Relaxed structures: AuAl2

In AuAl2, every Al atom was replaced by Ga, Sn or Sb. Each began in the structure of AuAl2, and the atoms and the lattice relaxed within its symmetry.

AuAl2 (Fm-3m), relaxed in BLYP (Quantum ESPRESSO):
{"group": "Fm-3m", "cell": {"a": 6.145}, "sites": [["Al", "8c", 0.25, 0.25, 0.25], ["Au", "4a", 0, 0, 0]]}

AuSb2 (Fm-3m), unstable to distortion according to a learned potential, relaxed in PBEsol (GPAW):
{"group": "Fm-3m", "cell": {"a": 6.772}, "sites": [["Au", "4a", 0, 0, 0], ["Sb", "8c", 0.25, 0.25, 0.25]]}

AuSb2 (Fm-3m), unstable to distortion according to a learned potential, relaxed in BLYP (Quantum ESPRESSO):
{"group": "Fm-3m", "cell": {"a": 7.052}, "sites": [["Au", "4a", 0, 0, 0], ["Sb", "8c", 0.25, 0.25, 0.25]]}

AuSb2 (Fm-3m), unstable to distortion according to a learned potential, relaxed in r2SCAN (VASP):
{"group": "Fm-3m", "cell": {"a": 6.834}, "sites": [["Au", "4a", 0, 0, 0], ["Sb", "8c", 0.25, 0.25, 0.25]]}

AuSn2 (Fm-3m), held on the lattice of AuAl2, relaxed in PBEsol (GPAW):
{"group": "Fm-3m", "cell": {"a": 6.012}, "sites": [["Au", "4a", 0, 0, 0], ["Sn", "8c", 0.25, 0.25, 0.25]]}
